Orthorhombic GeZrS3O from first principles

This crystal was built from HfZrO4 (Cmmm; itself made from ZrO2 by substitution) by replacing 75% of the O by S in an ordered pattern, then replacing Hf by Ge.

Method
The geometry is from PBE (VASP, 520 eV cutoff) under symmetry constraints.

Computing times, on virtual CPUs of a shared server
Method | k-points | One run
PBE (VASP) | 11×7×7 | 1.9 min on 1 CPU
r2SCAN (VASP) | 11×7×7 | 3.8 min on 2 CPUs
One run is the wall time to compute the 6-atom cell from scratch, at fixed geometry with those k-points, plus any analysis of its bands, orbitals and charges, which differs between methods.

A machine-learned potential finds that this structure, once disturbed, distorts and gains at least 130 meV per atom. The density of states is a broadened average over interpolated bands, and can be 20% or more from the value at the Fermi level itself. The formation energy's elemental references include the S8 molecule.

Structure
The crystal is orthorhombic (Amm2). Its primitive cell in POSCAR format:
GeZrS3O
1.0
0 0 -3.5591
-4.0502 3.9475 0
4.0502 3.9475 0
S O Zr Ge
3 1 1 1
Direct
0 0.2647 0.6701
0.5 0.1862 0.1862
0 0.6701 0.2647
0.5 0.8127 0.8127
0.5 0.5661 0.5661
0 0.0001 0.0001

Properties
Property | PBE
Formation energy (eV/atom) | −1.000
Volume per atom (Å³) | 18.97
Density of states at E_F (states/eV per atom) | 0.24

It has no band gap in PBE, and the states at the Fermi level are mainly S p. Local-orbital PBE in the program SIESTA has no result, as its relaxation didn't settle in 14 steps. The machine-learned potential SevenNet-l3i5 has no result, as it relaxes the crystal to another structure.